Computed properties of RuFeSi (Cmcm)

The starting structure is a calculated one from the Alexandria database (agm003283086).

Structure relaxed by PBEsol in our DFT code. Also run on that structure: r2SCAN (VASP). Relaxed separately: the machine-learned potential PET-OMat-S and the hybrid HSE06 (our DFT code).

Computing times, on virtual CPUs of a shared AMD EPYC server
Method | k-points | One run
PBEsol (our DFT code) | 10×10×8 | 55 s on 1 CPU
r2SCAN (VASP) | 10×10×8 | not given
TM (VASP) | 10×10×8 | not given
HSE06 (our DFT code) | 10×10×8 | 54 s on 12 CPUs
PET-OMat-S | n/a | under 1 s on 1 CPU
PBEsol+DMFT (w2dynamics) | 10×10×8 | not given
One run is the wall time to compute the 6-atom cell from scratch, at fixed geometry with those k-points, plus any analysis of its bands, orbitals and charges, which differs between methods. DMFT's k-points and times are for primitive cells, which can have fewer atoms, and one run covers its bands and all the iterations of its loop.

HSE06 tends to make a metal's bands too wide and its moments too large, so a GGA is often nearer to measurement. The density of states is a broadened average over interpolated bands, and can be 20% or more from the value at the Fermi level itself. The spins were started parallel, and another order may lie lower.

Formation energy (eV/atom): PBEsol gives −0.417, PET-OMat-S gives −0.346
Bulk modulus (GPa): PBEsol gives 232, PET-OMat-S gives 181
Density of states within 0.4 eV of E_F (states/eV per atom): PBEsol gives 0.90, r2SCAN gives 0.64, HSE06 gives 0.37
Shear modulus (GPa): PBEsol gives 100, PET-OMat-S gives 72

At 0 K, PBEsol finds no imaginary vibration at the zone centre, though HSE06 finds it unstable, with imaginary vibration at the zone centre (down to 144i cm⁻¹).

data_RuFeSi
_symmetry_space_group_name_H-M 'Cmcm'
_symmetry_Int_Tables_number 63
_cell_length_a 3.803
_cell_length_b 8.146
_cell_length_c 4.648
_cell_angle_alpha 90
_cell_angle_beta 90
_cell_angle_gamma 90
loop_
_atom_site_label
_atom_site_fract_x
_atom_site_fract_y
_atom_site_fract_z
Si1 0 0.3927 0.25
Fe1 0 0 0
Ru1 0 0.7046 0.25